Relaxed structures: Ge3Sn

In Ge3Sn, one Sn atom in 8 was replaced by P, Mn or In. All runs used one cell of 32 atoms, in which the atoms and the lattice relaxed.

P substituting for Sn in Ge3Sn (P-3m1), 1 in 8, relaxed in PBEsol (GPAW):
{"group": "P3m1", "cell": {"a": 8.312, "c": 13.548}, "sites": [["Ge", "1a", 0, 0, 0.4092], ["Ge", "1a", 0, 0, 0.5895], ["Ge", "1b", "1/3", "2/3", 0.6434], ["Ge", "1b", "1/3", "2/3", 0.8254], ["Ge", "1c", "2/3", "1/3", 0.1739], ["Ge", "1c", "2/3", "1/3", 0.356], ["Ge", "3d", 0.0001, 0.5, 0.5919], ["Ge", "3d", 0.1649, 0.3299, 0.1698], ["Ge", "3d", 0.1654, 0.3308, 0.3539], ["Ge", "3d", 0.3188, 0.1594, 0.8314], ["Ge", "3d", 0.3299, 0.165, 0.6469], ["Ge", "3d", 0.5002, 0.0004, 0.4092], ["P", "1a", 0, 0, 0.8943], ["Sn", "1a", 0, 0, 0.0902], ["Sn", "3d", 0.0038, 0.5019, 0.8992], ["Sn", "3d", 0.5003, 0.0006, 0.1038]]}

Mn substituting for Sn in Ge3Sn (P-3m1), 1 in 8, spin-polarized, relaxed in PBEsol (GPAW):
{"group": "P3m1", "cell": {"a": 8.223, "c": 13.769}, "sites": [["Ge", "1a", 0, 0, 0.4106], ["Ge", "1a", 0, 0, 0.5892], ["Ge", "1b", "1/3", "2/3", 0.6492], ["Ge", "1b", "1/3", "2/3", 0.8295], ["Ge", "1c", "2/3", "1/3", 0.1735], ["Ge", "1c", "2/3", "1/3", 0.3533], ["Ge", "3d", 0.1641, 0.3282, 0.1748], ["Ge", "3d", 0.1669, 0.3339, 0.3541], ["Ge", "3d", 0.3032, 0.1516, 0.827], ["Ge", "3d", 0.3331, 0.1666, 0.6478], ["Ge", "3d", 0.5, 0.0001, 0.591], ["Ge", "3d", 0.5, 0.0001, 0.412], ["Mn", "1a", 0, 0, 0.9031], ["Sn", "1a", 0, 0, 0.0929], ["Sn", "3d", 0.0027, 0.5013, 0.0989], ["Sn", "3d", 0.5044, 0.0088, 0.8939]]}

In substituting for Sn in Ge3Sn (P-3m1), 1 in 8, relaxed in PBEsol (GPAW):
{"group": "P3m1", "cell": {"a": 8.308, "c": 13.732}, "sites": [["Ge", "1a", 0, 0, 0.4104], ["Ge", "1a", 0, 0, 0.5897], ["Ge", "1b", "1/3", "2/3", 0.6465], ["Ge", "1b", "1/3", "2/3", 0.8272], ["Ge", "1c", "2/3", "1/3", 0.1743], ["Ge", "1c", "2/3", "1/3", 0.3547], ["Ge", "3d", 0.0002, 0.5001, 0.4106], ["Ge", "3d", 0.0004, 0.5002, 0.5895], ["Ge", "3d", 0.166, 0.3321, 0.1752], ["Ge", "3d", 0.1671, 0.3341, 0.3548], ["Ge", "3d", 0.3275, 0.1638, 0.8247], ["Ge", "3d", 0.3348, 0.1674, 0.6456], ["In", "1a", 0, 0, 0.9011], ["Sn", "1a", 0, 0, 0.1008], ["Sn", "3d", 0.0007, 0.5004, 0.1014], ["Sn", "3d", 0.502, 0.0041, 0.8965]]}
